Crystal record: TiNbAl6 (P4/mmm)

This crystal was derived from TiTaAl6 (P4/mmm) by replacing Ta by Nb.

How was it computed?
We optimised the atoms and lattice with plane-wave PBE in VASP, keeping the symmetry. For comparison we relaxed it with the machine-learned potential PET-MAD-S 1.6.

Computing times, on virtual CPUs of a shared server
Method | k-points | One run
PBE (VASP) | 9×9×4 | 76 s on 1 CPU
r2SCAN (VASP) | 9×9×4 | 3.5 min on 1 CPU
PET-MAD-S 1.6 | n/a | 1.1 s on 1 CPU
One run is the wall time to compute the 8-atom cell from scratch, at fixed geometry with those k-points, plus any analysis of its bands, orbitals and charges, which differs between methods.

The density of states is a broadened average over interpolated bands, and can be 20% or more from the value at the Fermi level itself.

Where are the atoms?
The crystal is tetragonal, P4/mmm (No. 123), with a = 3.844 Å, c = 8.641 Å. Its sites are Al 1c (1/2, 1/2, 0), 1b (0, 0, 1/2), 4i (0, 1/2, 0.252); Ti 1d (1/2, 1/2, 1/2); Nb 1a (0, 0, 0).

What is known of its stability?
At 0 K, PET-MAD-S 1.6 finds no imaginary vibration in a supercell of 32 atoms.

What does the calculation predict?
Method | Formation energy (eV/atom) | Volume per atom (Å³) | Bulk modulus (GPa) | Density of states at E_F (states/eV per atom)
PBE | −0.415 | 15.96 | n/a | 0.28
PET-MAD-S 1.6 | −0.455 | 15.70 | 110 | n/a

It has no band gap in PBE, and the states at the Fermi level are mainly Ti d and Nb d.